Relaxed structures: Na6WP4

In Na6WP4, one P atom in 16 (7-fold site) was replaced by S or As. All runs used one cell of 44 atoms, in which the atoms and the lattice relaxed.

Na6WP4 (P63mc), relaxed in r2SCAN:
{"group": "P6_3mc", "cell": {"a": 9.115, "c": 7.143}, "sites": [["Na", "6c", 0.0647, 0.5323, 0.1771], ["Na", "6c", 0.1476, 0.2953, 0.5], ["P", "2b", "1/3", "2/3", 0.4671], ["P", "6c", 0.1946, 0.3891, 0.8916], ["W", "2b", "1/3", "2/3", 0.7892]]}

Na6WP4 (P63mc), relaxed in PBEsol:
{"group": "P6_3mc", "cell": {"a": 9.084, "c": 7.097}, "sites": [["Na", "6c", 0.0645, 0.5323, 0.3227], ["Na", "6c", 0.1472, 0.2944, 0.0008], ["P", "2b", "1/3", "2/3", 0.034], ["P", "6c", 0.1942, 0.3883, 0.6076], ["W", "2b", "1/3", "2/3", 0.7101]]}

Na6WP4 (P63mc), relaxed in HISS:
{"group": "P6_3mc", "cell": {"a": 9.12, "c": 7.16}, "sites": [["Na", "6c", 0.0657, 0.5328, 0.3226], ["Na", "6c", 0.148, 0.2961, 0.0002], ["P", "2b", "1/3", "2/3", 0.03], ["P", "6c", 0.1956, 0.3912, 0.6093], ["W", "2b", "1/3", "2/3", 0.711]]}

S substituting for P (7-fold site) in Na6WP4 (P63mc), 1 in 16, spin-polarized, relaxed in r2SCAN:
{"group": "P3m1", "cell": {"a": 9.12, "c": 14.245}, "sites": [["Na", "3d", 0.0631, 0.5315, 0.1616], ["Na", "3d", 0.0641, 0.5321, 0.662], ["Na", "3d", 0.1477, 0.2954, 0.4994], ["Na", "3d", 0.1479, 0.2958, 0.0016], ["Na", "3d", 0.2926, 0.1463, 0.7498], ["Na", "3d", 0.2951, 0.1475, 0.2505], ["Na", "3d", 0.5319, 0.0638, 0.4112], ["Na", "3d", 0.5344, 0.0689, 0.9089], ["P", "1b", "1/3", "2/3", 0.5161], ["P", "1c", "2/3", "1/3", 0.2667], ["P", "1c", "2/3", "1/3", 0.7654], ["P", "3d", 0.1946, 0.3892, 0.3028], ["P", "3d", 0.1947, 0.3894, 0.8061], ["P", "3d", 0.389, 0.1945, 0.5533], ["P", "3d", 0.3891, 0.1946, 0.0541], ["S", "1b", "1/3", "2/3", 0.0227], ["W", "1b", "1/3", "2/3", 0.3545], ["W", "1b", "1/3", "2/3", 0.8561], ["W", "1c", "2/3", "1/3", 0.1053], ["W", "1c", "2/3", "1/3", 0.6042]]}

S substituting for P (7-fold site) in Na6WP4 (P63mc), 1 in 16, spin-polarized, relaxed in PBEsol:
{"group": "P3m1", "cell": {"a": 9.094, "c": 14.148}, "sites": [["Na", "3d", 0.062, 0.531, 0.1617], ["Na", "3d", 0.0637, 0.5319, 0.6611], ["Na", "3d", 0.1462, 0.2924, 0.0022], ["Na", "3d", 0.1472, 0.2943, 0.4994], ["Na", "3d", 0.2925, 0.1462, 0.7507], ["Na", "3d", 0.2941, 0.1471, 0.2509], ["Na", "3d", 0.532, 0.0639, 0.4111], ["Na", "3d", 0.5345, 0.069, 0.9095], ["P", "1b", "1/3", "2/3", 0.5165], ["P", "1c", "2/3", "1/3", 0.2673], ["P", "1c", "2/3", "1/3", 0.7665], ["P", "3d", 0.1943, 0.3886, 0.3022], ["P", "3d", 0.1951, 0.3902, 0.8055], ["P", "3d", 0.3881, 0.1941, 0.5533], ["P", "3d", 0.3882, 0.1941, 0.0537], ["S", "1b", "1/3", "2/3", 0.0222], ["W", "1b", "1/3", "2/3", 0.3538], ["W", "1b", "1/3", "2/3", 0.8561], ["W", "1c", "2/3", "1/3", 0.1049], ["W", "1c", "2/3", "1/3", 0.6041]]}

As substituting for P (7-fold site) in Na6WP4 (P63mc), 1 in 16, relaxed in r2SCAN:
{"group": "P3m1", "cell": {"a": 9.122, "c": 14.334}, "sites": [["As", "1b", "1/3", "2/3", 0.0196], ["Na", "3d", 0.0617, 0.5309, 0.1639], ["Na", "3d", 0.0642, 0.5321, 0.6605], ["Na", "3d", 0.1463, 0.2925, 0.999], ["Na", "3d", 0.1477, 0.2954, 0.5002], ["Na", "3d", 0.2947, 0.1473, 0.2501], ["Na", "3d", 0.2961, 0.148, 0.749], ["Na", "3d", 0.5322, 0.0645, 0.9117], ["Na", "3d", 0.5325, 0.065, 0.4116], ["P", "1b", "1/3", "2/3", 0.5167], ["P", "1c", "2/3", "1/3", 0.2661], ["P", "1c", "2/3", "1/3", 0.766], ["P", "3d", 0.1946, 0.3891, 0.3053], ["P", "3d", 0.1946, 0.3891, 0.8026], ["P", "3d", 0.3893, 0.1947, 0.0544], ["P", "3d", 0.3894, 0.1947, 0.5541], ["W", "1b", "1/3", "2/3", 0.3561], ["W", "1b", "1/3", "2/3", 0.8522], ["W", "1c", "2/3", "1/3", 0.1054], ["W", "1c", "2/3", "1/3", 0.6054]]}

As substituting for P (7-fold site) in Na6WP4 (P63mc), 1 in 16, relaxed in PBEsol:
{"group": "P3m1", "cell": {"a": 9.091, "c": 14.242}, "sites": [["As", "1b", "1/3", "2/3", 0.0202], ["Na", "3d", 0.0613, 0.5306, 0.1639], ["Na", "3d", 0.0641, 0.532, 0.6604], ["Na", "3d", 0.1457, 0.2914, 0.9994], ["Na", "3d", 0.1473, 0.2946, 0.5007], ["Na", "3d", 0.2938, 0.1469, 0.2505], ["Na", "3d", 0.2953, 0.1476, 0.7494], ["Na", "3d", 0.5322, 0.0644, 0.9115], ["Na", "3d", 0.5324, 0.0649, 0.4116], ["P", "1b", "1/3", "2/3", 0.5172], ["P", "1c", "2/3", "1/3", 0.2666], ["P", "1c", "2/3", "1/3", 0.7665], ["P", "3d", 0.1941, 0.3883, 0.8022], ["P", "3d", 0.1942, 0.3883, 0.3049], ["P", "3d", 0.3886, 0.1943, 0.054], ["P", "3d", 0.3887, 0.1943, 0.5537], ["W", "1b", "1/3", "2/3", 0.3558], ["W", "1b", "1/3", "2/3", 0.8518], ["W", "1c", "2/3", "1/3", 0.105], ["W", "1c", "2/3", "1/3", 0.605]]}

As substituting for P (7-fold site) in Na6WP4 (P63mc), 1 in 16, relaxed in HISS:
{"group": "P3m1", "cell": {"a": 9.126, "c": 14.371}, "sites": [["As", "1b", "1/3", "2/3", 0.0182], ["Na", "3d", 0.0629, 0.5315, 0.1637], ["Na", "3d", 0.0652, 0.5326, 0.6603], ["Na", "3d", 0.1466, 0.2933, 0.9993], ["Na", "3d", 0.1481, 0.2962, 0.5003], ["Na", "3d", 0.2956, 0.1478, 0.2502], ["Na", "3d", 0.297, 0.1485, 0.7491], ["Na", "3d", 0.5327, 0.0654, 0.9117], ["Na", "3d", 0.533, 0.066, 0.4115], ["P", "1b", "1/3", "2/3", 0.5152], ["P", "1c", "2/3", "1/3", 0.2646], ["P", "1c", "2/3", "1/3", 0.7645], ["P", "3d", 0.1956, 0.3912, 0.3058], ["P", "3d", 0.1956, 0.3913, 0.803], ["P", "3d", 0.3914, 0.1957, 0.0549], ["P", "3d", 0.3915, 0.1958, 0.5546], ["W", "1b", "1/3", "2/3", 0.3563], ["W", "1b", "1/3", "2/3", 0.8521], ["W", "1c", "2/3", "1/3", 0.1054], ["W", "1c", "2/3", "1/3", 0.6055]]}
